Relaxed structures: CrPtPdNi

One point defect at a time was put into CrPtPdNi: Pd-on-Cr antisite; Ni vacancy; Ni-on-Pt antisite. The perfect cell has 32 atoms. Its lattice was held, and the atoms relaxed.

A neutral Pd-on-Cr antisite in CrPtPdNi (F222), 32-atom cell, spin-polarized, relaxed in PBEsol:
{"group": "F222", "cell": {"a": 10.68, "b": 10.684, "c": 14.664}, "sites": [["Cr", "4b", 0, 0, 0.5], ["Cr", "8h", 0.25, 0.25, 0.0001], ["Cr", "8i", 0.25, 0.0001, 0.75], ["Cr", "8j", 0, 0.25, 0.75], ["Ni", "4c", 0.25, 0.25, 0.25], ["Ni", "4d", 0.25, 0.25, 0.75], ["Ni", "8e", 0.2465, 0, 0.5], ["Ni", "8f", 0, 0.2466, 0.5], ["Ni", "8g", 0, 0, 0.2501], ["Pd", "4a", 0, 0, 0], ["Pd", "16k", 0.1247, 0.1245, 0.3748], ["Pd", "16k", 0.1256, 0.1257, 0.8729], ["Pt", "16k", 0.1248, 0.1248, 0.625], ["Pt", "16k", 0.1263, 0.1264, 0.1278]]}

A neutral Ni vacancy in CrPtPdNi (F222), 32-atom cell, spin-polarized, relaxed in PBEsol:
{"group": "F222", "cell": {"a": 10.68, "b": 10.684, "c": 14.664}, "sites": [["Cr", "4a", 0, 0, 0], ["Cr", "4b", 0, 0, 0.5], ["Cr", "8h", 0.25, 0.25, 0.0013], ["Cr", "8i", 0.25, 0.0013, 0.75], ["Cr", "8j", 0.0013, 0.25, 0.75], ["Ni", "4d", 0.25, 0.25, 0.75], ["Ni", "8e", 0.2493, 0, 0.5], ["Ni", "8f", 0, 0.2495, 0.5], ["Ni", "8g", 0, 0, 0.2499], ["Pd", "16k", 0.125, 0.1249, 0.8757], ["Pd", "16k", 0.1266, 0.1267, 0.3727], ["Pt", "16k", 0.1244, 0.1244, 0.6243], ["Pt", "16k", 0.1256, 0.1257, 0.1262]]}

A neutral Ni-on-Pt antisite in CrPtPdNi (F222), 32-atom cell, spin-polarized, relaxed in PBEsol:
{"group": "F222", "cell": {"a": 10.68, "b": 10.684, "c": 14.664}, "sites": [["Cr", "16k", 0.1246, 0.1247, 0.6255], ["Cr", "16k", 0.1269, 0.1268, 0.126], ["Ni", "4c", 0.25, 0.25, 0.25], ["Ni", "16k", 0.1247, 0.1247, 0.8744], ["Ni", "16k", 0.128, 0.1279, 0.3738], ["Pd", "4a", 0, 0, 0], ["Pd", "4b", 0, 0, 0.5], ["Pd", "8h", 0.25, 0.25, 0.5007], ["Pd", "8i", 0.25, 0.0046, 0.25], ["Pd", "8j", 0.0045, 0.25, 0.25], ["Pt", "4d", 0.25, 0.25, 0.75], ["Pt", "8e", 0.2498, 0, 0.5], ["Pt", "8f", 0, 0.2499, 0.5], ["Pt", "8g", 0, 0, 0.2501]]}
